Relaxed structures: HfS2

In HfS2, one Hf atom in 9 was replaced by Ti or Zr. All runs used one cell of 27 atoms, in which the atoms and the lattice relaxed.

Ti substituting for Hf in HfS2 (P-3m1), 1 in 9, relaxed in PBE+D3(BJ) (GPAW):
{"group": "R-3m", "cell": {"a": 10.75, "c": 17.21}, "sites": [["Hf", "6c", 0, 0, 0.3346], ["Hf", "18f", 0, 0.3313, 0], ["S", "18h", 0.1069, 0.2138, 0.0832], ["S", "18h", 0.1099, 0.555, 0.0853], ["S", "18h", 0.111, 0.2221, 0.7515], ["Ti", "3a", 0, 0, 0]]}

Zr substituting for Hf in HfS2 (P-3m1), 1 in 9, relaxed in PBE+D3(BJ) (GPAW):
{"group": "R-3m", "cell": {"a": 10.83, "c": 17.266}, "sites": [["Hf", "6c", 0, 0, 0.3332], ["Hf", "18f", 0, 0.3335, 0], ["S", "18h", 0.1097, 0.5549, 0.7512], ["S", "18h", 0.111, 0.2221, 0.4177], ["S", "18h", 0.1111, 0.5555, 0.4178], ["Zr", "3a", 0, 0, 0]]}
